BaSr4Ca (Amm2)

This crystal was derived from Ba5Ca (P-62m) by replacing 80% of the Ba by Sr in an ordered pattern.

Structure relaxed by PBEsol in a DFT program. Relaxed separately: the hybrid HSE06, the machine-learned potential PET-OMAD-S and r2SCAN.

Computing times, on virtual CPUs of a shared AMD EPYC server
Method | k-points | One run
PBEsol | 6×6×6 | 95 s on 1 CPU
r2SCAN | 6×6×6 | 66 s on 1 CPU
HSE06 | 6×6×6 | 67 s on 8 CPUs
PET-OMAD-S | n/a | under 1 s on 1 CPU
One run is the wall time to compute the 6-atom cell from scratch, at fixed geometry with those k-points, plus any analysis of its bands, orbitals and charges, which differs between methods.

HSE06 tends to make a metal's bands too wide and its moments too large, so a GGA is often nearer to measurement. The density of states is a broadened average over interpolated bands, and can be 20% or more from the value at the Fermi level itself.

The crystal is orthorhombic (Amm2). Its primitive cell in extended XYZ format, in Å:
6
Lattice="7.1958 0.0024 0 -3.5958 6.2282 0 0 0 6.8374" pbc="T T T"
Ca -0.01 0.016 0
Sr 3.595 2.062 0
Sr 0.017 4.149 0
Sr 4.829 0.005 3.419
Sr 1.181 2.051 3.419
Ba -2.412 4.178 3.419

Formation energy (eV/atom): PBEsol gives 0.015, HSE06 gives 0.018, PET-OMAD-S gives 0.017, r2SCAN gives 0.021
Volume per atom (Å³): PBEsol gives 51.08, HSE06 gives 56.84, PET-OMAD-S gives 51.12, r2SCAN gives 55.93
Bulk modulus (GPa): PBEsol gives 12, HSE06 gives 11, PET-OMAD-S gives 12, r2SCAN gives 11
Density of states within 0.4 eV of E_F (states/eV per atom): PBEsol gives 1.55, HSE06 gives 1.26, r2SCAN gives 1.50
Shear modulus (GPa): PBEsol gives 7, HSE06 gives 7, PET-OMAD-S gives 6, r2SCAN gives 6
Debye temperature from elasticity (K): PBEsol gives 139, HSE06 gives 139, PET-OMAD-S gives 130, r2SCAN gives 131

It has no band gap in PBEsol. It has none in HSE06 either.

At 0 K, PBEsol finds no imaginary vibration at the zone centre. Its PBEsol energy of mixing from Ba5Ca and Sr5Ca in the P-62m structure is +3 meV/atom.